Relaxed structures: ScTe2

Films of ScTe2 were cut with (001) or (100) faces. Each has the bulk's composition, and bare surfaces. The in-plane lattice was held at the bulk's, and all atoms relaxed.

The (001) surface of ScTe2 (Immm), 13.5 Å film, relaxed in PBEsol:
12
Lattice="5.919 0.0016 0 -0.001 3.8883 0 0 0 25.4743" pbc="T T F"
Te 2.96 0.001 6.528
Sc 0 0 7.749
Te 1.48 1.945 9.373
Te 4.438 1.945 9.373
Sc 0 0 11.205
Te 2.96 0.001 12.172
Te 0 1.944 13.302
Sc 2.959 1.945 14.269
Te 1.479 0 16.101
Te 4.44 0.001 16.101
Sc 2.959 1.945 17.725
Te 0 1.944 18.946

The (001) surface of ScTe2 (Immm), 13.5 Å film, relaxed in r2SCAN:
12
Lattice="5.9648 0.0015 0 -0.001 3.9997 0 0 0 25.4743" pbc="T T F"
Te 2.982 0.001 6.322
Sc 0 0 7.664
Te 1.484 2 9.272
Te 4.48 2.001 9.272
Sc 0 0 11.247
Te 2.982 0.001 12.189
Te -0.001 2 13.286
Sc 2.982 2.001 14.228
Te 1.498 0 16.202
Te 4.467 0.001 16.202
Sc 2.982 2.001 17.81
Te -0.001 2 19.152

The (100) surface of ScTe2 (Immm), 11.7 Å film, relaxed in PBEsol:
36
Lattice="13.5184 0 0 0 5.919 0 0 0 22.7515" pbc="T T F"
Te 2.7 0.022 6.22
Te 10.818 0.022 6.22
Te 6.759 1.311 6.321
Te 6.759 4.496 6.618
Sc 1.992 2.94 6.779
Sc 11.526 2.94 6.779
Sc 4.837 0.036 8.233
Sc 8.682 0.036 8.233
Te 0 4.432 8.291
Te 0 1.506 8.388
Te 4.003 2.981 8.537
Te 9.515 2.981 8.537
Te 2.819 0.01 10.376
Te 10.699 0.01 10.376
Te 6.759 1.42 10.356
Sc 1.837 2.973 10.487
Sc 11.681 2.973 10.487
Te 6.759 4.427 10.488
Te 0 4.445 12.263
Sc 4.922 5.899 12.264
Sc 8.597 5.899 12.264
Te 0 1.533 12.395
Te 3.94 2.942 12.376
Te 9.578 2.942 12.376
Te 2.756 5.89 14.214
Te 10.762 5.89 14.214
Te 6.759 1.446 14.364
Sc 1.923 2.916 14.519
Sc 11.596 2.916 14.519
Te 6.759 4.439 14.461
Sc 4.767 0.012 15.973
Sc 8.751 0.012 15.973
Te 0 4.376 16.133
Te 0 1.641 16.43
Te 4.059 2.931 16.532
Te 9.46 2.931 16.532
